Computed properties of Ba2SiGeTe6 (P1)

This crystal was built from BaSiTe3 (P-1) by replacing 50% of the Si by Ge in an ordered pattern.

Method
The geometry is from PBEsol (VASP, 520 eV cutoff). Single-point runs followed with the hybrid HSE06 (PySCF). Values from the machine-learned potential PET-OMAD-S follow a separate relaxation.

Computing times, on virtual CPUs of a shared Intel Xeon server
Method | k-points | One run
PBEsol (VASP) | 5×4×3 | not given
r2SCAN (VASP) | 5×4×3 | not given
MS0 (VASP) | 5×4×3 | not given
HSEsol (VASP) | 3×2×2 | not given
HSE06 (PySCF) | 3×2×2 | 65 min on 1 CPU
PET-OMAD-S | n/a | under 1 s on 1 CPU
One run is the wall time to compute the 10-atom cell from scratch, at fixed geometry with those k-points, plus any analysis of its bands, orbitals and charges, which differs between methods.

The HSE06 k-mesh misses a band edge, which was reached by a step of 0.12 eV along the PBEsol bands. Spin-orbit coupling is left out of the properties listed below, though the crystal holds Te.

Properties
Property | Method and value
Band gap (eV) | PBEsol gives 0.42, HSE06 gives 0.96
Formation energy (eV/atom) | PBEsol gives −0.691, PET-OMAD-S gives −0.685
Volume per atom (Å³) | PBEsol gives 35.27, PET-OMAD-S gives 35.30
Bulk modulus (GPa) | PET-OMAD-S gives 16

In PBEsol the gap is indirect; the valence edge is mainly Te p. MS0 in the program VASP disagrees on the volume per atom, giving 39.18 Å³. r2SCAN in the program VASP disagrees on the volume per atom, giving 38.14 Å³.

Stability
At 0 K, PET-OMAD-S finds a vibration that is very soft or unstable.

Structure
The crystal is triclinic (P1). Its primitive cell in POSCAR format:
Ba2SiGeTe6
1.0
5.6708 -0.1162 -0.1041
0.2317 7.7979 -0.117
0.6757 1.4178 7.9374
Ge Si Te Ba
1 1 6 2
Direct
0.9989 0.3216 0.6539
0.9992 0.6766 0.3463
0.2219 0.6202 0.6178
0.7741 0.3902 0.3737
0.2351 0.7223 0.0725
0.7605 0.2749 0.9377
0.2798 0.0686 0.6192
0.7298 0.9242 0.3756
0.2347 0.1583 0.183
0.766 0.843 0.8203